Relaxed structures: Rb2SnF6

In Rb2SnF6, one Rb atom in 6 was replaced by K or Ba. All runs used one cell of 27 atoms, in which the atoms and the lattice relaxed.

Rb2SnF6 (P-3m1), relaxed in r2SCAN (VASP) (doubtful):
{"group": "P-3m1", "cell": {"a": 6.044, "c": 4.766}, "sites": [["F", "6i", 0.1585, 0.317, 0.2281], ["Rb", "2d", "1/3", "2/3", 0.6999], ["Sn", "1a", 0, 0, 0]]}

Rb2SnF6 (started in P-3m1), relaxed in PBE+D3 (SIESTA):
{"group": "P-3", "cell": {"a": 6.075, "c": 4.839}, "sites": [["F", "6g", 0.1612, 0.3225, 0.228], ["Rb", "2d", "1/3", "2/3", 0.7111], ["Sn", "1a", 0, 0, 0]]}

K substituting for Rb in Rb2SnF6 (P-3m1), 1 in 6, relaxed in r2SCAN (VASP) (doubtful):
{"group": "R3", "cell": {"a": 10.415, "c": 14.231}, "sites": [["F", "9b", 0.0011, 0.5104, 0.4095], ["F", "9b", 0.0013, 0.8251, 0.924], ["F", "9b", 0.0017, 0.8285, 0.2563], ["F", "9b", 0.0033, 0.5073, 0.0764], ["F", "9b", 0.1608, 0.669, 0.2567], ["F", "9b", 0.1622, 0.8236, 0.076], ["K", "3a", 0, 0, 0.4377], ["Rb", "3a", 0, 0, 0.0988], ["Rb", "3a", 0, 0, 0.7665], ["Rb", "9b", 0.0002, 0.3329, 0.9003], ["Sn", "9b", 0.0013, 0.6697, 0.333]]}

K substituting for Rb in Rb2SnF6 (P-3m1), 1 in 6, relaxed in PBE (VASP):
{"group": "R3", "cell": {"a": 10.665, "c": 14.776}, "sites": [["F", "9b", 0.0013, 0.5129, 0.4081], ["F", "9b", 0.0014, 0.8232, 0.9258], ["F", "9b", 0.002, 0.8263, 0.2572], ["F", "9b", 0.0038, 0.5093, 0.0748], ["F", "9b", 0.1592, 0.6694, 0.2587], ["F", "9b", 0.1609, 0.8217, 0.0741], ["K", "3a", 0, 0, 0.4393], ["Rb", "3a", 0, 0, 0.1004], ["Rb", "3a", 0, 0, 0.7677], ["Rb", "9b", 0, 0.3329, 0.8989], ["Sn", "9b", 0.0013, 0.67, 0.3331]]}

K substituting for Rb in Rb2SnF6 (P-3m1), 1 in 6, relaxed in PBE+D3 (SIESTA):
{"group": "R3", "cell": {"a": 10.484, "c": 14.432}, "sites": [["F", "9b", 0.0006, 0.5076, 0.4097], ["F", "9b", 0.001, 0.832, 0.2574], ["F", "9b", 0.0022, 0.8283, 0.9241], ["F", "9b", 0.0032, 0.5046, 0.0764], ["F", "9b", 0.1626, 0.6687, 0.2566], ["F", "9b", 0.1647, 0.826, 0.0767], ["K", "3a", 0, 0, 0.4288], ["Rb", "3a", 0, 0, 0.0963], ["Rb", "3a", 0, 0, 0.7625], ["Rb", "9b", 0.0001, 0.3345, 0.2368], ["Sn", "9b", 0.001, 0.6697, 0.3332]]}

Ba substituting for Rb in Rb2SnF6 (P-3m1), 1 in 6, relaxed in r2SCAN (VASP) (doubtful):
{"group": "R3", "cell": {"a": 10.491, "c": 14.104}, "sites": [["Ba", "3a", 0, 0, 0.4308], ["F", "9b", 0.0018, 0.8262, 0.9232], ["F", "9b", 0.0055, 0.8393, 0.2589], ["F", "9b", 0.0055, 0.5108, 0.4093], ["F", "9b", 0.015, 0.5088, 0.0785], ["F", "9b", 0.1679, 0.8174, 0.0768], ["F", "9b", 0.1703, 0.1599, 0.5879], ["Rb", "3a", 0, 0, 0.0942], ["Rb", "3a", 0, 0, 0.7665], ["Rb", "9b", 0.0029, 0.3419, 0.5702], ["Sn", "9b", 0.0055, 0.6713, 0.3312]]}

Ba substituting for Rb in Rb2SnF6 (P-3m1), 1 in 6, relaxed in PBE (VASP):
{"group": "R3", "cell": {"a": 10.708, "c": 14.574}, "sites": [["Ba", "3a", 0, 0, 0.0983], ["F", "9b", 0.0043, 0.8248, 0.5924], ["F", "9b", 0.0063, 0.5153, 0.0753], ["F", "9b", 0.0096, 0.8406, 0.9253], ["F", "9b", 0.0163, 0.5089, 0.7445], ["F", "9b", 0.1712, 0.8132, 0.7413], ["F", "9b", 0.1725, 0.6786, 0.9223], ["Rb", "3a", 0, 0, 0.4348], ["Rb", "3a", 0, 0, 0.7618], ["Rb", "9b", 0.0039, 0.343, 0.2358], ["Sn", "9b", 0.0007, 0.6596, 0.6647]]}

Ba substituting for Rb in Rb2SnF6 (P-3m1), 1 in 6, relaxed in PBE+D3 (SIESTA):
{"group": "R3", "cell": {"a": 10.536, "c": 14.296}, "sites": [["Ba", "3a", 0, 0, 0.4266], ["F", "9b", 0.0025, 0.8299, 0.9228], ["F", "9b", 0.0044, 0.5068, 0.4094], ["F", "9b", 0.0046, 0.8425, 0.2597], ["F", "9b", 0.0155, 0.5065, 0.0784], ["F", "9b", 0.1669, 0.1579, 0.5873], ["F", "9b", 0.1704, 0.8195, 0.0777], ["Rb", "3a", 0, 0, 0.093], ["Rb", "3a", 0, 0, 0.7635], ["Rb", "9b", 0.0029, 0.3408, 0.5727], ["Sn", "9b", 0.0051, 0.6706, 0.331]]}
